Sr2Pb (Fm-3m)

This crystal was derived from Sr2Ge (Fm-3m) by replacing Ge by Pb.

The geometry is from r2SCAN (our DFT code, 500 eV cutoff) under symmetry constraints. Values from PBEsol (our DFT code) and the machine-learned potential PET-OMat-S follow a separate relaxation.

Computing times, on virtual CPUs of a shared AMD EPYC server
Method | k-points | One run
r2SCAN (our DFT code) | 7×7×7 | 10 s on 1 CPU
r2SCAN (VASP) | 7×7×7 | not given
PBEsol (our DFT code) | 7×7×7 | 6.7 s on 1 CPU
SCAN (VASP) | 7×7×7 | not given
DD-RSH-CAM (VASP) | 4×4×4 | not given
HSE06 (VASP) | 4×4×4 | not given
PET-OMat-S | n/a | under 1 s on 1 CPU
One run is the wall time to compute the 3-atom cell from scratch, at fixed geometry with those k-points, plus any analysis of its bands, orbitals and charges, which differs between methods. One run of DD-RSH-CAM (VASP) leaves out the run for its permittivity.

Spin-orbit coupling is left out of the properties listed below, though the crystal holds Pb. For the thermal conductivity, force constants were fitted to randomly displaced supercells, with k-meshes of their own, for the phonons' Boltzmann equation with three-phonon, four-phonon and isotope scattering. The crystal is perfect, ordered and at its 0 K volume, and conduction and scattering by electrons are left out. With r2SCAN or PBEsol, half of about 90 measured crystals came within a fifth and nine in ten within a factor of 2, not counting the softest and most anharmonic, for which no value is given. Heat that tunnels between modes is added, by Wigner's formula. A learned potential lacks long-range dipole forces, and is typically 10 to 25% from DFT.

Property | Method and value
Band gap (eV) | r2SCAN gives 0.72, PBEsol gives 0.31
Formation energy (eV/atom) | r2SCAN gives −0.705, PBEsol gives −0.526, PET-OMat-S gives −0.513
Volume per atom (Å³) | r2SCAN gives 43.63, PBEsol gives 42.40, PET-OMat-S gives 44.28
Mean lattice thermal conductivity at 300 K (W/(m K)) | r2SCAN gives 2.90, PBEsol gives 2.39, PET-OMat-S gives 2.14

In r2SCAN the gap is direct; the valence edge is mainly Pb p; the conduction edge is mainly Sr d and Sr p.

At 0 K, r2SCAN finds no imaginary vibration at the zone centre.

The crystal is cubic (Fm-3m). Its primitive cell in POSCAR format:
Sr2Pb
1.0
0 4.03 4.03
4.03 0 4.03
4.03 4.03 0
Pb Sr
1 2
Direct
0 0 0
0.25 0.25 0.25
0.75 0.75 0.75